Relaxed structures: Pb2CdSnTe4

In Pb2CdSnTe4, a fraction x of the Pb atoms was replaced by Mg. Every composition used one cell of 8 atoms with 2 of these sites, and the atoms and the lattice relaxed.

Pb2CdSnTe4 (P2/m), relaxed in BEEF-vdW (VASP):
{"group": "P2/m", "cell": {"a": 7.92, "b": 4.587, "c": 7.968, "beta": 109.5}, "sites": [["Cd", "1f", 0, 0.5, 0.5], ["Pb", "1a", 0, 0, 0], ["Pb", "1e", 0.5, 0.5, 0], ["Sn", "1g", 0.5, 0, 0.5], ["Te", "2m", 0.2386, 0, 0.7337], ["Te", "2n", 0.2484, 0.5, 0.2614]]}

Pb2CdSnTe4 (P2/m), relaxed in SCAN (VASP):
{"group": "P2/m", "cell": {"a": 7.748, "b": 4.491, "c": 7.795, "beta": 109.45}, "sites": [["Cd", "1f", 0, 0.5, 0.5], ["Pb", "1a", 0, 0, 0], ["Pb", "1e", 0.5, 0.5, 0], ["Sn", "1g", 0.5, 0, 0.5], ["Te", "2m", 0.2381, 0, 0.7332], ["Te", "2n", 0.248, 0.5, 0.2621]]}

Pb2CdSnTe4 (P2/m), relaxed in LDA (CP2K):
{"group": "P2/m", "cell": {"a": 7.595, "b": 4.412, "c": 7.657, "beta": 109.55}, "sites": [["Cd", "1f", 0, 0.5, 0.5], ["Pb", "1a", 0, 0, 0], ["Pb", "1e", 0.5, 0.5, 0], ["Sn", "1g", 0.5, 0, 0.5], ["Te", "2m", 0.2387, 0, 0.7346], ["Te", "2n", 0.2477, 0.5, 0.2604]]}

MgPbCdSnTe4 (P2/m), relaxed in BEEF-vdW (VASP):
{"group": "P2/m", "cell": {"a": 7.772, "b": 4.484, "c": 7.777, "beta": 109.52}, "sites": [["Cd", "1f", 0, 0.5, 0.5], ["Mg", "1a", 0, 0, 0], ["Pb", "1e", 0.5, 0.5, 0], ["Sn", "1g", 0.5, 0, 0.5], ["Te", "2m", 0.2268, 0, 0.7443], ["Te", "2n", 0.2279, 0.5, 0.2402]]}

MgPbCdSnTe4 (P2/m), relaxed in SCAN (VASP):
{"group": "P2/m", "cell": {"a": 7.623, "b": 4.399, "c": 7.642, "beta": 109.48}, "sites": [["Cd", "1f", 0, 0.5, 0.5], ["Mg", "1a", 0, 0, 0], ["Pb", "1e", 0.5, 0.5, 0], ["Sn", "1g", 0.5, 0, 0.5], ["Te", "2m", 0.2273, 0, 0.7427], ["Te", "2n", 0.2292, 0.5, 0.242]]}

MgPbCdSnTe4 (P2/m), relaxed in HSE06 (VASP):
{"group": "P2/m", "cell": {"a": 7.622, "b": 4.409, "c": 7.647, "beta": 109.58}, "sites": [["Cd", "1f", 0, 0.5, 0.5], ["Mg", "1a", 0, 0, 0], ["Pb", "1e", 0.5, 0.5, 0], ["Sn", "1g", 0.5, 0, 0.5], ["Te", "2m", 0.2275, 0, 0.7434], ["Te", "2n", 0.2295, 0.5, 0.2423]]}

MgPbCdSnTe4 (P2/m), relaxed in LDA (CP2K):
{"group": "P2/m", "cell": {"a": 7.478, "b": 4.357, "c": 7.531, "beta": 109.59}, "sites": [["Cd", "1f", 0, 0.5, 0.5], ["Mg", "1a", 0, 0, 0], ["Pb", "1e", 0.5, 0.5, 0], ["Sn", "1g", 0.5, 0, 0.5], ["Te", "2m", 0.2306, 0, 0.7427], ["Te", "2n", 0.2329, 0.5, 0.2449]]}

Mg2CdSnTe4 (P2/m), relaxed in PBEsol (our DFT code):
{"group": "P2/m", "cell": {"a": 7.362, "b": 4.267, "c": 7.419, "beta": 109.37}, "sites": [["Cd", "1f", 0, 0.5, 0.5], ["Mg", "1a", 0, 0, 0], ["Mg", "1e", 0.5, 0.5, 0], ["Sn", "1g", 0.5, 0, 0.5], ["Te", "2m", 0.2467, 0, 0.7591], ["Te", "2n", 0.2401, 0.5, 0.2348]]}

Mg2CdSnTe4 (P2/m), relaxed in BEEF-vdW (VASP):
{"group": "P2/m", "cell": {"a": 7.534, "b": 4.372, "c": 7.605, "beta": 109.3}, "sites": [["Cd", "1f", 0, 0.5, 0.5], ["Mg", "1a", 0, 0, 0], ["Mg", "1e", 0.5, 0.5, 0], ["Sn", "1g", 0.5, 0, 0.5], ["Te", "2m", 0.247, 0, 0.7625], ["Te", "2n", 0.2412, 0.5, 0.2287]]}

Mg2CdSnTe4 (P2/m), relaxed in SCAN (VASP):
{"group": "P2/m", "cell": {"a": 7.418, "b": 4.301, "c": 7.478, "beta": 109.33}, "sites": [["Cd", "1f", 0, 0.5, 0.5], ["Mg", "1a", 0, 0, 0], ["Mg", "1e", 0.5, 0.5, 0], ["Sn", "1g", 0.5, 0, 0.5], ["Te", "2m", 0.2467, 0, 0.7605], ["Te", "2n", 0.2406, 0.5, 0.2323]]}

Mg2CdSnTe4 (P2/m), relaxed in HSE06 (VASP):
{"group": "P2/m", "cell": {"a": 7.408, "b": 4.307, "c": 7.466, "beta": 109.25}, "sites": [["Cd", "1f", 0, 0.5, 0.5], ["Mg", "1a", 0, 0, 0], ["Mg", "1e", 0.5, 0.5, 0], ["Sn", "1g", 0.5, 0, 0.5], ["Te", "2m", 0.2473, 0, 0.7615], ["Te", "2n", 0.2406, 0.5, 0.233]]}
